Relaxed structures: BaSrZrSnO6

Biaxial strain was applied to BaSrZrSnO6 in the (001) plane. Positive strain is tensile. The atoms and the rest of the lattice relaxed, so that the only stress is the imposed one.

BaSrZrSnO6 (F-43m), unstable to distortion according to a learned potential, relaxed in LDA (GPAW):
{"group": "F-43m", "cell": {"a": 8.154}, "sites": [["Ba", "4b", 0, 0, 0.5], ["O", "24g", 0.001, 0.25, 0.75], ["Sn", "4d", 0.25, 0.25, 0.75], ["Sr", "4a", 0, 0, 0], ["Zr", "4c", 0.25, 0.25, 0.25]]}

BaSrZrSnO6 (F-43m), -2% biaxial strain in the (001) plane, relaxed in LDA (GPAW):
{"group": "I-4m2", "cell": {"a": 5.65, "c": 8.254}, "sites": [["Ba", "2c", 0, 0.5, 0.25], ["O", "4e", 0, 0, 0.2494], ["O", "8g", 0.2487, 0.2487, 0], ["Sn", "2a", 0, 0, 0], ["Sr", "2d", 0, 0.5, 0.75], ["Zr", "2b", 0, 0, 0.5]]}

BaSrZrSnO6 (F-43m), -1% biaxial strain in the (001) plane, relaxed in LDA (GPAW):
{"group": "I-4m2", "cell": {"a": 5.708, "c": 8.202}, "sites": [["Ba", "2c", 0, 0.5, 0.25], ["O", "4e", 0, 0, 0.2492], ["O", "8g", 0.2488, 0.2488, 0], ["Sn", "2a", 0, 0, 0], ["Sr", "2d", 0, 0.5, 0.75], ["Zr", "2b", 0, 0, 0.5]]}

BaSrZrSnO6 (F-43m), +1% biaxial strain in the (001) plane, relaxed in LDA (GPAW):
{"group": "I-4m2", "cell": {"a": 5.823, "c": 8.109}, "sites": [["Ba", "2c", 0, 0.5, 0.25], ["O", "4e", 0, 0, 0.2488], ["O", "8g", 0.2492, 0.2492, 0], ["Sn", "2a", 0, 0, 0], ["Sr", "2d", 0, 0.5, 0.75], ["Zr", "2b", 0, 0, 0.5]]}

BaSrZrSnO6 (F-43m), +2% biaxial strain in the (001) plane, relaxed in LDA (GPAW):
{"group": "I-4m2", "cell": {"a": 5.881, "c": 8.066}, "sites": [["Ba", "2c", 0, 0.5, 0.25], ["O", "4e", 0, 0, 0.2486], ["O", "8g", 0.2494, 0.2494, 0], ["Sn", "2a", 0, 0, 0], ["Sr", "2d", 0, 0.5, 0.75], ["Zr", "2b", 0, 0, 0.5]]}

BaSrZrSnO6 (F-43m), +2% biaxial strain in the (001) plane, other dimensions held, relaxed in LDA (GPAW):
{"group": "I-4m2", "cell": {"a": 5.881, "c": 8.154}, "sites": [["Ba", "2c", 0, 0.5, 0.25], ["O", "4e", 0, 0, 0.2488], ["O", "8g", 0.2494, 0.2494, 0], ["Sn", "2a", 0, 0, 0], ["Sr", "2d", 0, 0.5, 0.75], ["Zr", "2b", 0, 0, 0.5]]}
